Computed properties of TlPS2Se2 (C2)

TlPS2Se2 was built from InPS2Se2 (C2) by replacing In by Tl.

Method
Structure relaxed by r2SCAN in our DFT code. Also run on that structure: the hybrid HSE06 (our DFT code).

Computing times, on virtual CPUs of a shared AMD EPYC server
Method | k-points | One run
r2SCAN (our DFT code) | 5×5×6 | 83 s on 1 CPU
r2SCAN (VASP) | 5×5×6 | not given
SCAN (VASP) | 5×5×6 | not given
TM (VASP) | 5×5×6 | not given
B1WC (VASP) | 3×3×3 | not given
HSE06 (our DFT code) | 3×3×3 | 49 s on 1 CPU
One run is the wall time to compute the 6-atom cell from scratch, at fixed geometry with those k-points, plus any analysis of its bands, orbitals and charges, which differs between methods.

Spin-orbit coupling is left out of the properties listed below, though the crystal holds Tl. The formation energy's elemental references include orthorhombic P and the S8 molecule. For the thermal conductivity, force constants were fitted to randomly displaced supercells, with k-meshes of their own, for the phonons' Boltzmann equation with three-phonon, four-phonon and isotope scattering. The crystal is perfect, ordered and at its 0 K volume, and conduction and scattering by electrons are left out. With r2SCAN or PBEsol, half of about 90 measured crystals came within a fifth and nine in ten within a factor of 2, not counting the softest and most anharmonic, for which no value is given. A random alloy can conduct several times less than an ordered one, and tens of times less if its masses differ widely. A learned potential lacks long-range dipole forces, and is typically 10 to 25% from DFT.

Structure
data_TlPS2Se2
_symmetry_space_group_name_H-M 'C2'
_symmetry_Int_Tables_number 5
_cell_length_a 8.376
_cell_length_b 9.386
_cell_length_c 5.848
_cell_angle_alpha 90
_cell_angle_beta 133.6
_cell_angle_gamma 90
loop_
_atom_site_label
_atom_site_fract_x
_atom_site_fract_y
_atom_site_fract_z
P1 0 0.2434 0.5
S1 0.2752 0.6325 0.0902
Se1 0.1878 0.3718 0.4333
Tl1 0 0.9894 0

Properties
Method | Band gap (eV) | Formation energy (eV/atom) | Volume per atom (Å³) | Mean lattice thermal conductivity at 300 K (W/(m K))
r2SCAN | 1.18 | −0.243 | 27.74 | 1.61
HSE06 | 1.75 | n/a | n/a | n/a

In r2SCAN the gap is direct; the valence edge is mainly Se p and S p; the conduction edge is mainly Se p and Tl s. The machine-learned potential PET-OMAD-S+D3(BJ) disagrees on the mean lattice thermal conductivity at 300 K, giving 0.80 W/(m K). PBEsol in our DFT code disagrees on the band gap, giving 0.67 eV. The cohesive energies that follow leave out zero-point motion and spin-orbit coupling. Auxiliary-field quantum Monte Carlo (AFQMC, in our DFT code with VASP) gives a cohesive energy of 3.03 ± 0.09 eV/atom at the r2SCAN geometry, while PBEsol gives 3.31, r2SCAN gives 2.97, Hartree-Fock gives 1.25 and the RPA on Hartree-Fock's orbitals gives 2.57.

Stability
At 0 K, r2SCAN finds no imaginary vibration at the zone centre.